Computed properties of Zr2SSe3 (P-1)

This crystal was modelled from Sn2SSe3 (P-1) by replacing Sn by Zr.

How was it computed?
VASP relaxed the cell in r2SCAN+D3(BJ), with PBE PAW potentials (S, Se, Zr_sv), a 500 eV cutoff, Gaussian smearing of 0.1 eV. That geometry also served for the hybrid HSE06+D3(BJ) (VASP). A copy was also relaxed with rev-vdW-DF2 (VASP).

Computing times, on virtual CPUs of a shared Intel Xeon server
Method | k-points | One run
r2SCAN+D3(BJ) (VASP) | 5×5×5 | not given
r2SCAN+D3(BJ) (GPAW) | 5×5×5 | 24 min on 8 CPUs
rev-vdW-DF2 (VASP) | 5×5×5 | not given
TASK (GPAW) | 5×5×5 | 18 min on 8 CPUs
HSE06+D3(BJ) (VASP) | 3×3×3 | not given
One run is the wall time to compute the 12-atom cell from scratch, at fixed geometry with those k-points, plus any analysis of its bands, orbitals and charges, which differs between methods.

The formation energy's elemental references include the S8 molecule.

Where are the atoms?
data_Zr2SSe3
_symmetry_space_group_name_H-M 'P-1'
_symmetry_Int_Tables_number 2
_cell_length_a 6.651
_cell_length_b 7.516
_cell_length_c 7.517
_cell_angle_alpha 60.02
_cell_angle_beta 89.38
_cell_angle_gamma 72.94
loop_
_atom_site_label
_atom_site_fract_x
_atom_site_fract_y
_atom_site_fract_z
S1 0.7769 0.4921 0.132
Se1 0.7497 0.0019 0.1262
Se2 0.2527 0.498 0.3739
Se3 0.7479 0.003 0.6259
Zr1 0.001 0.7463 0.0001
Zr2 0.0034 0.7476 0.5031

What does the calculation predict?
Property | Method and value
Band gap (eV) | r2SCAN+D3(BJ) gives 0.69, HSE06+D3(BJ) gives 1.05, rev-vdW-DF2 gives 0.25
Formation energy (eV/atom) | r2SCAN+D3(BJ) gives −1.640, rev-vdW-DF2 gives −1.440
Volume per atom (Å³) | r2SCAN+D3(BJ) gives 25.58, rev-vdW-DF2 gives 25.34
Harmonic-mean hole mass (m_e) | r2SCAN+D3(BJ) gives 0.31

In r2SCAN+D3(BJ) the gap is nearly direct; the valence edge is mainly Se p; the conduction edge is mainly Zr d.